Relaxed structures: GeSi2

Films of GeSi2 with (11-20) faces were cut to different thicknesses. Hydrogen caps every broken bond. Indices refer to the conventional cell of the ordered crystal (P3m1). On the cubic axes of the simpler crystal in which Si and Ge aren't told apart, (11-20) is of the type {110}. The in-plane lattice was held at the bulk's, and all atoms relaxed.

GeSi2 (P3m1), relaxed in PBEsol (GPAW):
{"group": "P3m1", "cell": {"a": 3.902, "c": 9.551}, "sites": [["Ge", "1a", 0, 0, 0.4984], ["Ge", "1c", "2/3", "1/3", 0.835], ["Si", "1a", 0, 0, 0.246], ["Si", "1b", "1/3", "2/3", 0.1667], ["Si", "1b", "1/3", "2/3", 0.9204], ["Si", "1c", "2/3", "1/3", 0.5835]]}

The (11-20) surface of GeSi2 (P3m1), 3.9 Å film, hydrogen-capped, relaxed in PBEsol (GPAW):
24
Lattice="9.5507 0 0 0 6.7584 0 0 0 17.4889" pbc="T T F"
H 4.286 2.613 6.533
H 1.05 4.887 6.515
H 4.474 6.332 6.545
H 7.442 0.452 6.57
H 1.274 1.852 6.565
H 7.686 4.066 6.577
Si 0.76 1.122 7.78
Si 7.969 1.149 7.801
Ge 4.793 3.379 7.797
Si 7.185 3.361 7.813
Ge 1.581 5.638 7.779
Si 3.967 5.615 7.77
Ge 4.793 0 9.692
Si 3.967 2.236 9.718
Ge 1.581 2.259 9.71
Si 0.76 4.501 9.709
Si 7.969 4.528 9.687
Si 7.185 6.74 9.676
H 7.686 0.686 10.912
H 4.474 2.953 10.944
H 7.442 3.831 10.918
H 1.274 5.231 10.924
H 1.05 1.508 10.974
H 4.286 5.992 10.956

The (11-20) surface of GeSi2 (P3m1), 5.8 Å film, hydrogen-capped, relaxed in PBEsol (GPAW):
30
Lattice="9.5507 0 0 0 6.7584 0 0 0 19.435" pbc="T T F"
H 4.3 2.624 6.511
H 1.06 4.878 6.511
H 4.481 6.35 6.549
H 7.42 0.45 6.587
H 1.252 1.851 6.551
H 7.705 4.056 6.586
Si 0.751 1.119 7.772
Si 7.959 1.14 7.818
Ge 4.798 3.384 7.784
Si 7.191 3.362 7.825
Ge 1.584 5.638 7.773
Si 3.973 5.623 7.77
Ge 1.571 2.244 9.718
Si 3.971 2.25 9.718
Si 0.77 4.506 9.718
Si 7.969 4.517 9.718
Si 7.19 6.749 9.718
Ge 4.781 6.752 9.718
Si 7.959 1.14 11.618
Si 7.191 3.362 11.61
Si 0.751 1.119 11.663
Ge 4.798 3.384 11.651
Ge 1.584 5.638 11.662
Si 3.973 5.623 11.665
H 7.42 0.45 12.848
H 7.705 4.056 12.849
H 1.252 1.851 12.884
H 4.3 2.624 12.924
H 1.06 4.878 12.924
H 4.481 6.35 12.886

The (11-20) surface of GeSi2 (P3m1), 7.8 Å film, hydrogen-capped, relaxed in PBEsol (GPAW):
36
Lattice="9.5507 0 0 0 6.7584 0 0 0 21.3812" pbc="T T F"
H 1.243 1.851 6.54
H 4.306 2.622 6.504
H 1.061 4.876 6.503
H 4.477 6.353 6.539
H 7.408 0.448 6.6
H 7.721 4.057 6.598
Si 0.749 1.117 7.764
Si 7.958 1.139 7.826
Ge 4.802 3.388 7.775
Si 7.194 3.363 7.831
Ge 1.583 5.639 7.766
Si 3.973 5.624 7.762
Ge 1.574 2.246 9.709
Si 3.975 2.253 9.711
Si 0.766 4.506 9.713
Si 7.965 4.513 9.732
Ge 4.783 6.753 9.713
Si 7.194 6.752 9.734
Si 7.965 1.133 11.649
Si 7.194 3.372 11.647
Si 0.766 1.127 11.668
Ge 4.783 3.374 11.668
Ge 1.574 5.625 11.672
Si 3.975 5.632 11.67
Si 7.194 6.742 13.55
Ge 4.802 0.009 13.606
Si 3.973 2.245 13.619
Ge 1.583 2.259 13.615
Si 0.749 4.496 13.617
Si 7.958 4.519 13.555
H 7.721 0.677 14.784
H 4.477 2.973 14.842
H 7.408 3.827 14.781
H 1.243 5.23 14.841
H 1.061 1.497 14.878
H 4.306 6.002 14.878
